Relaxed structures: SrNi2As2O8

One point defect at a time was put into SrNi2As2O8: O vacancy (4-fold site); Ni vacancy; As-on-Ni antisite. The perfect cell has 52 atoms. Its lattice was held, and the atoms relaxed.

SrNi2As2O8 (R-3), spin-polarized, relaxed in r2SCAN:
{"group": "R-3", "cell": {"a": 4.924, "c": 22.355}, "sites": [["As", "6c", 0, 0, 0.422], ["Ni", "6c", 0, 0, 0.1698], ["O", "6c", 0, 0, 0.3479], ["O", "18f", 0.0037, 0.3465, 0.7792], ["Sr", "3a", 0, 0, 0]]}

SrNi2As2O8 (R-3), spin-polarized, relaxed in PBEsol:
{"group": "R-3", "cell": {"a": 4.904, "c": 22.318}, "sites": [["As", "6c", 0, 0, 0.4225], ["Ni", "6c", 0, 0, 0.1696], ["O", "6c", 0, 0, 0.3477], ["O", "18f", 0.0034, 0.324, 0.1126], ["Sr", "3a", 0, 0, 0]]}

A neutral O vacancy (4-fold site) in SrNi2As2O8 (R-3), 52-atom cell, spin-polarized, relaxed in r2SCAN (doubtful: the result may have an error that comes from the set-up or the analysis):
{"group": "R3", "cell": {"a": 9.849, "c": 22.355}, "sites": [["As", "3a", 0, 0, 0.0758], ["As", "3a", 0, 0, 0.9137], ["As", "9b", 0.1658, 0.832, 0.256], ["As", "9b", 0.1695, 0.8291, 0.4118], ["Ni", "3a", 0, 0, 0.3333], ["Ni", "3a", 0, 0, 0.6675], ["Ni", "9b", 0.0006, 0.4998, 0.6699], ["Ni", "9b", 0.1681, 0.8308, 0.6622], ["O", "3a", 0, 0, 0.1507], ["O", "9b", 0.001, 0.5021, 0.8481], ["O", "9b", 0.0025, 0.6732, 0.7213], ["O", "9b", 0.0029, 0.1726, 0.7176], ["O", "9b", 0.0077, 0.1676, 0.3911], ["O", "9b", 0.0079, 0.3398, 0.9454], ["O", "9b", 0.0092, 0.841, 0.9473], ["O", "9b", 0.1633, 0.6677, 0.9467], ["O", "9b", 0.1641, 0.1619, 0.6111], ["O", "9b", 0.1701, 0.4965, 0.7218], ["O", "9b", 0.1786, 0.3584, 0.4859], ["Sr", "3a", 0, 0, 0.4983], ["Sr", "9b", 0.1771, 0.8229, 0.8348]]}

A neutral O vacancy (4-fold site) in SrNi2As2O8 (R-3), 52-atom cell, spin-polarized, relaxed in PBEsol (doubtful: the result may have an error that comes from the set-up or the analysis):
{"group": "R3", "cell": {"a": 9.808, "c": 22.318}, "sites": [["As", "3a", 0, 0, 0.0747], ["As", "3a", 0, 0, 0.9139], ["As", "9b", 0.1658, 0.8319, 0.2565], ["As", "9b", 0.1697, 0.828, 0.4115], ["Ni", "3a", 0, 0, 0.334], ["Ni", "3a", 0, 0, 0.6667], ["Ni", "9b", 0.1662, 0.3335, 0.0032], ["Ni", "9b", 0.1683, 0.8309, 0.6623], ["O", "3a", 0, 0, 0.1504], ["O", "9b", 0.0007, 0.661, 0.3881], ["O", "9b", 0.0013, 0.8387, 0.6109], ["O", "9b", 0.0015, 0.5023, 0.848], ["O", "9b", 0.0053, 0.1722, 0.7168], ["O", "9b", 0.0058, 0.1655, 0.392], ["O", "9b", 0.008, 0.3369, 0.9454], ["O", "9b", 0.0094, 0.8384, 0.9475], ["O", "9b", 0.1664, 0.6702, 0.9471], ["O", "9b", 0.167, 0.4937, 0.7215], ["O", "9b", 0.1814, 0.3633, 0.4862], ["Sr", "3a", 0, 0, 0.4976], ["Sr", "9b", 0.1781, 0.8219, 0.8347]]}

A neutral Ni vacancy in SrNi2As2O8 (R-3), 52-atom cell, spin-polarized, relaxed in r2SCAN:
{"group": "R3", "cell": {"a": 9.849, "c": 22.355}, "sites": [["As", "3a", 0, 0, 0.4231], ["As", "3a", 0, 0, 0.5748], ["As", "9b", 0.0019, 0.5007, 0.4224], ["As", "9b", 0.0033, 0.4987, 0.5782], ["Ni", "3a", 0, 0, 0.8304], ["Ni", "9b", 0.0004, 0.5, 0.1687], ["Ni", "9b", 0.0214, 0.5117, 0.8314], ["O", "3a", 0, 0, 0.3489], ["O", "3a", 0, 0, 0.6488], ["O", "9b", 0.0051, 0.3345, 0.7871], ["O", "9b", 0.0054, 0.8363, 0.4466], ["O", "9b", 0.0089, 0.1861, 0.2302], ["O", "9b", 0.0113, 0.6696, 0.8801], ["O", "9b", 0.0124, 0.4827, 0.3491], ["O", "9b", 0.0179, 0.5335, 0.6511], ["O", "9b", 0.1617, 0, 0.8864], ["O", "9b", 0.1663, 0.6706, 0.445], ["O", "9b", 0.1679, 0.6697, 0.7739], ["O", "9b", 0.1704, 0.0097, 0.5515], ["Sr", "3a", 0, 0, 0.0089], ["Sr", "9b", 0.1622, 0.8263, 0.33]]}

A neutral Ni vacancy in SrNi2As2O8 (R-3), 52-atom cell, spin-polarized, relaxed in PBEsol:
{"group": "R3", "cell": {"a": 9.808, "c": 22.318}, "sites": [["As", "3a", 0, 0, 0.4234], ["As", "3a", 0, 0, 0.5738], ["As", "9b", 0.0021, 0.5006, 0.4231], ["As", "9b", 0.0039, 0.4986, 0.5778], ["Ni", "3a", 0, 0, 0.8305], ["Ni", "9b", 0.0198, 0.5111, 0.8316], ["Ni", "9b", 0.1669, 0.334, 0.5017], ["O", "3a", 0, 0, 0.3486], ["O", "3a", 0, 0, 0.6485], ["O", "9b", 0.0017, 0.3341, 0.7877], ["O", "9b", 0.0061, 0.8338, 0.4467], ["O", "9b", 0.008, 0.6678, 0.8795], ["O", "9b", 0.0114, 0.1865, 0.2308], ["O", "9b", 0.0134, 0.4817, 0.3493], ["O", "9b", 0.0204, 0.5366, 0.6511], ["O", "9b", 0.1626, 0.004, 0.8858], ["O", "9b", 0.1665, 0.1653, 0.1076], ["O", "9b", 0.1696, 0.4936, 0.2178], ["O", "9b", 0.1697, 0.6739, 0.4449], ["Sr", "3a", 0, 0, 0.0105], ["Sr", "9b", 0.1618, 0.8243, 0.3295]]}

A neutral As-on-Ni antisite in SrNi2As2O8 (R-3), 52-atom cell, spin-polarized, relaxed in r2SCAN:
{"group": "R3", "cell": {"a": 9.849, "c": 22.355}, "sites": [["As", "3a", 0, 0, 0.1628], ["As", "3a", 0, 0, 0.4219], ["As", "3a", 0, 0, 0.5802], ["As", "9b", 0.0065, 0.498, 0.4195], ["As", "9b", 0.0077, 0.5021, 0.5801], ["Ni", "3a", 0, 0, 0.8302], ["Ni", "9b", 0.0019, 0.5034, 0.1704], ["Ni", "9b", 0.1661, 0.3379, 0.1647], ["O", "3a", 0, 0, 0.3475], ["O", "3a", 0, 0, 0.6544], ["O", "9b", 0.0044, 0.4985, 0.3457], ["O", "9b", 0.0046, 0.8371, 0.4457], ["O", "9b", 0.0049, 0.1876, 0.2258], ["O", "9b", 0.0084, 0.337, 0.4458], ["O", "9b", 0.0103, 0.668, 0.8872], ["O", "9b", 0.0103, 0.5106, 0.6543], ["O", "9b", 0.1593, 0.0004, 0.8884], ["O", "9b", 0.1605, 0.6672, 0.4456], ["O", "9b", 0.1641, 0.1551, 0.1093], ["O", "9b", 0.1658, 0.0032, 0.556], ["Sr", "3a", 0, 0, 0.9961], ["Sr", "9b", 0.003, 0.5064, 0.9972]]}

A neutral As-on-Ni antisite in SrNi2As2O8 (R-3), 52-atom cell, spin-polarized, relaxed in PBEsol:
{"group": "R3", "cell": {"a": 9.808, "c": 22.318}, "sites": [["As", "3a", 0, 0, 0.171], ["As", "3a", 0, 0, 0.4201], ["As", "3a", 0, 0, 0.5771], ["As", "9b", 0.0074, 0.5, 0.4207], ["As", "9b", 0.0101, 0.506, 0.5804], ["Ni", "3a", 0, 0, 0.8311], ["Ni", "9b", 0.0024, 0.5026, 0.1693], ["Ni", "9b", 0.1667, 0.8314, 0.1632], ["O", "3a", 0, 0, 0.3451], ["O", "3a", 0, 0, 0.6519], ["O", "9b", 0.003, 0.6743, 0.2208], ["O", "9b", 0.0032, 0.181, 0.226], ["O", "9b", 0.0063, 0.3341, 0.4463], ["O", "9b", 0.0067, 0.8354, 0.4437], ["O", "9b", 0.0089, 0.4999, 0.346], ["O", "9b", 0.013, 0.5131, 0.6551], ["O", "9b", 0.1608, 0.0031, 0.8883], ["O", "9b", 0.1662, 0.1599, 0.1097], ["O", "9b", 0.1664, 0.6717, 0.446], ["O", "9b", 0.1693, 0.4959, 0.2202], ["Sr", "3a", 0, 0, 0.0016], ["Sr", "9b", 0.1635, 0.8274, 0.3318]]}
